Relaxed structures: In4PAs3

One point defect at a time was put into In4PAs3: P vacancy; As vacancy (site 2 of 2); In vacancy (next to 6 As). The perfect cell has 32 atoms. Its lattice was held, and the atoms relaxed.

A neutral P vacancy in In4PAs3 (R-3m), 32-atom cell, relaxed in r2SCAN:
{"group": "C2", "cell": {"a": 13.792, "b": 7.963, "c": 13.835, "beta": 109.41}, "sites": [["As", "2b", 0, 0.4999, 0.5], ["As", "2b", 0, 0.9999, 0.5], ["As", "4c", 0.0015, 0.2468, 0.7575], ["As", "4c", 0.0015, 0.7533, 0.7578], ["As", "4c", 0.2452, 0, 0.2423], ["As", "4c", 0.2483, 0.9999, 0.745], ["As", "4c", 0.25, 0.7502, 0.4999], ["In", "4c", 0.1244, 0.0001, 0.3731], ["In", "4c", 0.1245, 0.5, 0.3747], ["In", "4c", 0.1249, 0.7491, 0.6253], ["In", "4c", 0.1249, 0.2505, 0.6253], ["In", "4c", 0.127, 0.5, 0.8811], ["In", "4c", 0.1305, 0.2653, 0.1265], ["In", "4c", 0.1306, 0.7346, 0.1265], ["In", "4c", 0.1346, 0, 0.8736], ["P", "2a", 0, 0.4995, 0], ["P", "4c", 0.25, 0.2496, 0.9999]]}

A neutral P vacancy in In4PAs3 (R-3m), 32-atom cell, relaxed in PBEsol:
{"group": "C2", "cell": {"a": 13.707, "b": 7.914, "c": 13.76, "beta": 109.39}, "sites": [["As", "2a", 0, 0.0004, 0], ["As", "2a", 0, 0.5004, 0], ["As", "4c", 0.0014, 0.2535, 0.2573], ["As", "4c", 0.0014, 0.7471, 0.2574], ["As", "4c", 0.2455, 0.5004, 0.7427], ["As", "4c", 0.2486, 0.5003, 0.2458], ["As", "4c", 0.25, 0.2504, 0], ["In", "4c", 0.124, 0.0003, 0.8736], ["In", "4c", 0.1244, 0.5004, 0.8731], ["In", "4c", 0.1252, 0.2496, 0.1264], ["In", "4c", 0.1252, 0.7511, 0.1264], ["In", "4c", 0.1272, 0.0004, 0.3816], ["In", "4c", 0.129, 0.7634, 0.6239], ["In", "4c", 0.129, 0.2373, 0.6239], ["In", "4c", 0.1341, 0.5003, 0.3761], ["P", "2b", 0, 0.0004, 0.5], ["P", "4c", 0.25, 0.7504, 0.5]]}

A neutral As vacancy (site 2 of 2) in In4PAs3 (R-3m), 32-atom cell, relaxed in r2SCAN:
{"group": "C2", "cell": {"a": 13.792, "b": 7.963, "c": 13.835, "beta": 109.41}, "sites": [["As", "2a", 0, 0.4969, 0], ["As", "4c", 0, 0.2477, 0.7519], ["As", "4c", 0.0009, 0.7543, 0.248], ["As", "4c", 0.2465, 0.0017, 0.7393], ["As", "4c", 0.2472, 0.0026, 0.248], ["As", "4c", 0.2478, 0.7535, 0], ["In", "4c", 0.1218, 0.2509, 0.616], ["In", "4c", 0.1225, 0.7518, 0.616], ["In", "4c", 0.1238, 0.5014, 0.8716], ["In", "4c", 0.1275, 0.0013, 0.3824], ["In", "4c", 0.1283, 0.5021, 0.384], ["In", "4c", 0.1304, 0.0016, 0.8647], ["In", "4c", 0.1328, 0.7384, 0.1352], ["In", "4c", 0.1329, 0.2648, 0.1354], ["P", "2b", 0, 0.001, 0.5], ["P", "2b", 0, 0.5018, 0.5], ["P", "4c", 0.2497, 0.2518, 0.5]]}

A neutral As vacancy (site 2 of 2) in In4PAs3 (R-3m), 32-atom cell, relaxed in PBEsol:
{"group": "C2", "cell": {"a": 13.707, "b": 7.914, "c": 13.76, "beta": 109.39}, "sites": [["As", "2b", 0, 0.4988, 0.5], ["As", "4c", 0.0006, 0.2456, 0.7488], ["As", "4c", 0.0007, 0.7522, 0.7487], ["As", "4c", 0.2466, 0.999, 0.2397], ["As", "4c", 0.2474, 0.999, 0.7487], ["As", "4c", 0.25, 0.2489, 0.5], ["In", "4c", 0.1221, 0.7493, 0.1161], ["In", "4c", 0.1222, 0.2486, 0.116], ["In", "4c", 0.1238, 0.4989, 0.3715], ["In", "4c", 0.1278, 0.9989, 0.8835], ["In", "4c", 0.1282, 0.4988, 0.8839], ["In", "4c", 0.1298, 0.9989, 0.3666], ["In", "4c", 0.1316, 0.2604, 0.6334], ["In", "4c", 0.1316, 0.7376, 0.6334], ["P", "2a", 0, 0.4989, 0], ["P", "2a", 0, 0.9989, 0], ["P", "4c", 0.25, 0.7489, 0]]}

A neutral In vacancy (next to 6 As) in In4PAs3 (R-3m), 32-atom cell, relaxed in r2SCAN:
31
Lattice="-3.9813 6.8958 0 -7.9625 0 0 -3.9813 -2.2986 13.0492" pbc="T T T"
As -6.114 3.37 0.097
In -3.985 2.301 1.663
In -9.968 5.741 1.662
In -5.974 5.75 1.662
As -9.776 1.255 3.188
As -4.006 4.587 3.318
As -5.881 1.072 3.366
As -7.985 4.716 3.365
In -3.728 0.148 4.782
In -7.924 0.021 4.95
In -9.919 3.476 4.949
In -6.007 3.43 4.952
P -8.058 2.248 6.515
P -4.09 2.185 6.504
P -6.126 5.715 6.506
P -10.159 5.631 6.628
In -11.984 4.578 8.045
In -9.972 1.142 8.062
In -5.987 1.132 8.051
In -7.988 4.599 8.052
As -13.783 3.539 9.659
As -11.887 0.039 9.778
As -7.89 0.099 9.783
As -9.834 3.467 9.782
In -9.982 -1.161 11.421
In -5.956 -1.138 11.427
In -11.973 2.285 11.422
In -8.165 2.186 11.562
As -7.952 -2.289 13.041
As -6.055 1.217 12.985
As -7.946 4.498 12.985

A neutral In vacancy (next to 6 As) in In4PAs3 (R-3m), 32-atom cell, relaxed in PBEsol:
31
Lattice="-3.9568 6.8534 0 -7.9136 0 0 -3.9568 -2.2845 12.9793" pbc="T T T"
As -3.954 0.006 0.004
As -6.074 3.352 0.112
In -3.962 2.283 1.659
In -9.908 5.705 1.659
In -5.942 5.713 1.66
As -9.691 1.262 3.139
As -5.885 1.089 3.338
As -7.939 4.642 3.339
As -3.979 4.56 3.293
In -3.739 0.129 4.745
In -7.908 0.006 4.949
In -5.972 3.409 4.946
In -9.888 3.434 4.95
P -4.008 2.201 6.456
P -7.961 2.26 6.489
P -6.035 5.713 6.457
P -10.043 5.628 6.576
In -9.91 1.135 8.013
In -5.946 1.125 7.996
In -11.902 4.554 8.005
In -7.936 4.575 7.995
As -13.759 3.482 9.616
As -11.862 0.008 9.712
As -7.893 0.072 9.737
As -9.822 3.414 9.736
In -9.908 -1.143 11.348
In -11.881 2.276 11.347
In -5.927 -1.134 11.361
In -8.067 2.2 11.501
As -5.981 1.19 12.933
As -7.899 4.512 12.934
